Relaxed structures: ZrSi2C3

Biaxial strain was applied to ZrSi2C3 in the (100) plane. Positive strain is tensile. Indices refer to the conventional cell of the ordered crystal (Imm2). The atoms and the rest of the lattice relaxed, so that the only stress is the imposed one.

ZrSi2C3 (Imm2), relaxed in HSE06 (VASP):
{"group": "Imm2", "cell": {"a": 3.206, "b": 9.908, "c": 4.556}, "sites": [["C", "2a", 0, 0, 0.0582], ["C", "4d", 0, 0.3139, 0.9754], ["Si", "4d", 0, 0.1717, 0.2477], ["Zr", "2b", 0, 0.5, 0.2454]]}

ZrSi2C3 (Imm2), relaxed in r2SCAN-L (VASP):
{"group": "Imm2", "cell": {"a": 3.212, "b": 9.921, "c": 4.569}, "sites": [["C", "2a", 0, 0, 0.0597], ["C", "4d", 0, 0.3133, 0.9747], ["Si", "4d", 0, 0.1716, 0.2478], ["Zr", "2b", 0, 0.5, 0.2452]]}

ZrSi2C3 (Imm2), -1.2% biaxial strain in the (100) plane, relaxed in HSE06 (VASP):
{"group": "Imm2", "cell": {"a": 3.223, "b": 9.789, "c": 4.501}, "sites": [["C", "2a", 0, 0, 0.0584], ["C", "4d", 0, 0.3138, 0.9742], ["Si", "4d", 0, 0.1716, 0.2484], ["Zr", "2b", 0, 0.5, 0.2464]]}

ZrSi2C3 (Imm2), -1.2% biaxial strain in the (100) plane, relaxed in PBEsol (VASP):
{"group": "Imm2", "cell": {"a": 3.222, "b": 9.82, "c": 4.488}, "sites": [["C", "2a", 0, 0, 0.0582], ["C", "4d", 0, 0.3139, 0.9747], ["Si", "4d", 0, 0.1714, 0.2489], ["Zr", "2b", 0, 0.5, 0.2445]]}

ZrSi2C3 (Imm2), -1.2% biaxial strain in the (100) plane, relaxed in r2SCAN (VASP):
{"group": "Imm2", "cell": {"a": 3.228, "b": 9.805, "c": 4.514}, "sites": [["C", "2a", 0, 0, 0.0596], ["C", "4d", 0, 0.3134, 0.9737], ["Si", "4d", 0, 0.1715, 0.2484], ["Zr", "2b", 0, 0.5, 0.2462]]}

ZrSi2C3 (Imm2), -1.2% biaxial strain in the (100) plane, relaxed in r2SCAN-L (VASP):
{"group": "Imm2", "cell": {"a": 3.229, "b": 9.802, "c": 4.515}, "sites": [["C", "2a", 0, 0, 0.0599], ["C", "4d", 0, 0.3132, 0.9735], ["Si", "4d", 0, 0.1714, 0.2485], ["Zr", "2b", 0, 0.5, 0.2461]]}

ZrSi2C3 (Imm2), -2.4% biaxial strain in the (100) plane, relaxed in HSE06 (VASP):
{"group": "Imm2", "cell": {"a": 3.243, "b": 9.67, "c": 4.447}, "sites": [["C", "2a", 0, 0, 0.0582], ["C", "4d", 0, 0.3138, 0.9727], ["Si", "4d", 0, 0.1714, 0.2493], ["Zr", "2b", 0, 0.5, 0.2478]]}

ZrSi2C3 (Imm2), -2.4% biaxial strain in the (100) plane, relaxed in PBEsol (VASP):
{"group": "Imm2", "cell": {"a": 3.244, "b": 9.701, "c": 4.433}, "sites": [["C", "2a", 0, 0, 0.058], ["C", "4d", 0, 0.3138, 0.973], ["Si", "4d", 0, 0.1712, 0.25], ["Zr", "2b", 0, 0.5, 0.2459]]}

ZrSi2C3 (Imm2), -2.4% biaxial strain in the (100) plane, relaxed in r2SCAN (VASP):
{"group": "Imm2", "cell": {"a": 3.247, "b": 9.686, "c": 4.459}, "sites": [["C", "2a", 0, 0, 0.9405], ["C", "4d", 0, 0.3134, 0.0277], ["Si", "4d", 0, 0.1714, 0.7508], ["Zr", "2b", 0, 0.5, 0.7524]]}

ZrSi2C3 (Imm2), -2.4% biaxial strain in the (100) plane, relaxed in r2SCAN-L (VASP):
{"group": "Imm2", "cell": {"a": 3.249, "b": 9.683, "c": 4.46}, "sites": [["C", "2a", 0, 0, 0.9402], ["C", "4d", 0, 0.3131, 0.028], ["Si", "4d", 0, 0.1713, 0.7506], ["Zr", "2b", 0, 0.5, 0.7526]]}

ZrSi2C3 (Imm2), -3.6% biaxial strain in the (100) plane, relaxed in HSE06 (VASP):
{"group": "Imm2", "cell": {"a": 3.266, "b": 9.551, "c": 4.392}, "sites": [["C", "2a", 0, 0, 0.0577], ["C", "4d", 0, 0.3138, 0.971], ["Si", "4d", 0, 0.1713, 0.2503], ["Zr", "2b", 0, 0.5, 0.2496]]}

ZrSi2C3 (Imm2), -3.6% biaxial strain in the (100) plane, relaxed in PBEsol (VASP):
{"group": "Imm2", "cell": {"a": 3.269, "b": 9.582, "c": 4.379}, "sites": [["C", "2a", 0, 0, 0.9426], ["C", "4d", 0, 0.3138, 0.0289], ["Si", "4d", 0, 0.1711, 0.7487], ["Zr", "2b", 0, 0.5, 0.7521]]}

ZrSi2C3 (Imm2), -3.6% biaxial strain in the (100) plane, relaxed in r2SCAN (VASP):
{"group": "Imm2", "cell": {"a": 3.27, "b": 9.567, "c": 4.405}, "sites": [["C", "2a", 0, 0, 0.059], ["C", "4d", 0, 0.3134, 0.9705], ["Si", "4d", 0, 0.1713, 0.2502], ["Zr", "2b", 0, 0.5, 0.2494]]}

ZrSi2C3 (Imm2), -3.6% biaxial strain in the (100) plane, relaxed in r2SCAN-L (VASP):
{"group": "Imm2", "cell": {"a": 3.272, "b": 9.564, "c": 4.405}, "sites": [["C", "2a", 0, 0, 0.9406], ["C", "4d", 0, 0.3132, 0.0297], ["Si", "4d", 0, 0.1712, 0.7496], ["Zr", "2b", 0, 0.5, 0.7508]]}

ZrSi2C3 (Imm2), -3.6% biaxial strain in the (100) plane, other dimensions held, relaxed in HSE06 (VASP):
{"group": "Imm2", "cell": {"a": 3.206, "b": 9.551, "c": 4.392}, "sites": [["C", "2a", 0, 0, 0.0596], ["C", "4d", 0, 0.3133, 0.9717], ["Si", "4d", 0, 0.1715, 0.25], ["Zr", "2b", 0, 0.5, 0.247]]}

ZrSi2C3 (Imm2), -3.6% biaxial strain in the (100) plane, other dimensions held, relaxed in PBEsol (VASP):
{"group": "Imm2", "cell": {"a": 3.204, "b": 9.582, "c": 4.379}, "sites": [["C", "2a", 0, 0, 0.9407], ["C", "4d", 0, 0.3134, 0.0279], ["Si", "4d", 0, 0.1713, 0.7493], ["Zr", "2b", 0, 0.5, 0.755]]}

ZrSi2C3 (Imm2), -3.6% biaxial strain in the (100) plane, other dimensions held, relaxed in r2SCAN (VASP):
{"group": "Imm2", "cell": {"a": 3.211, "b": 9.567, "c": 4.405}, "sites": [["C", "2a", 0, 0, 0.0608], ["C", "4d", 0, 0.3129, 0.9712], ["Si", "4d", 0, 0.1714, 0.25], ["Zr", "2b", 0, 0.5, 0.2468]]}

ZrSi2C3 (Imm2), -3.6% biaxial strain in the (100) plane, other dimensions held, relaxed in r2SCAN-L (VASP):
{"group": "Imm2", "cell": {"a": 3.212, "b": 9.564, "c": 4.405}, "sites": [["C", "2a", 0, 0, 0.0612], ["C", "4d", 0, 0.3127, 0.9709], ["Si", "4d", 0, 0.1714, 0.2501], ["Zr", "2b", 0, 0.5, 0.2467]]}
